Computed properties of SrPd4Si2 (P42/mnm)

The starting structure is a calculated one from the Alexandria database (agm003456287).

Structure relaxed by r2SCAN in our DFT code. Also run on that structure: the hybrid HSE06 (our DFT code). Relaxed separately: PBEsol (our DFT code) and the machine-learned potential PET-OMAD-S.

Computing times, on virtual CPUs of a shared AMD EPYC server
Method | k-points | One run
r2SCAN (our DFT code) | 4×4×8 | 78 s on 1 CPU
r2SCAN (VASP) | 4×4×8 | not given
PBEsol (our DFT code) | 4×4×8 | 52 s on 1 CPU
mTASK (VASP) | 4×4×8 | not given
r2SCAN+SOC (our DFT code) | 4×4×8 | 2 min on 2 CPUs
HSE06 (our DFT code) | 4×4×8 | 54 s on 8 CPUs
HSE12s (our DFT code) | 4×4×8 | 68 s on 8 CPUs
PET-OMAD-S | n/a | under 1 s on 1 CPU
One run is the wall time to compute the 14-atom cell from scratch, at fixed geometry with those k-points, plus any analysis of its bands, orbitals and charges, which differs between methods.

HSE06 tends to make a metal's bands too wide and its moments too large, so a GGA is often nearer to measurement. The density of states is a broadened average over interpolated bands, and can be 20% or more from the value at the Fermi level itself.

data_SrPd4Si2
_symmetry_space_group_name_H-M 'P42/mnm'
_symmetry_Int_Tables_number 136
_cell_length_a 7.953
_cell_length_b 7.953
_cell_length_c 3.756
_cell_angle_alpha 90
_cell_angle_beta 90
_cell_angle_gamma 90
loop_
_atom_site_label
_atom_site_fract_x
_atom_site_fract_y
_atom_site_fract_z
Si1 0.272 0.272 0
Sr1 0 0 0
Pd1 0.1729 0.5792 0

Formation energy (eV/atom): r2SCAN gives −0.717, PBEsol gives −0.748, PET-OMAD-S gives −0.760
Volume per atom (Å³): r2SCAN gives 16.97, PBEsol gives 16.55, PET-OMAD-S gives 16.55
Bulk modulus (GPa): PBEsol gives 141, PET-OMAD-S gives 136
Density of states within 0.4 eV of E_F (states/eV per atom): r2SCAN gives 0.44, HSE06 gives 0.38, PBEsol gives 0.46
Shear modulus (GPa): PBEsol gives 56, PET-OMAD-S gives 50
Debye temperature from elasticity (K): PBEsol gives 342, PET-OMAD-S gives 323
Highest phonon at Γ (cm⁻¹): PBEsol gives 319, PET-OMAD-S gives 316

It has no band gap in r2SCAN. It has none in HSE06 or HSE12s either.

At 0 K, PBEsol finds no imaginary vibration at the zone centre.